Relaxed structures: Ti3AlC2

In Ti3AlC2, every Ti atom was replaced by Zr, Nb or W. Each began in the structure of Ti3AlC2, and the atoms and the lattice relaxed within its symmetry.

Zr3AlC2 (P63/mmc), held on the lattice of Ti3AlC2, relaxed in PBEsol (GPAW):
{"group": "P6_3/mmc", "cell": {"a": 3.053, "c": 18.506}, "sites": [["Al", "2b", 0, 0, 0.25], ["C", "4f", "1/3", "2/3", 0.5728], ["Zr", "2a", 0, 0, 0], ["Zr", "4f", "1/3", "2/3", 0.1372]]}
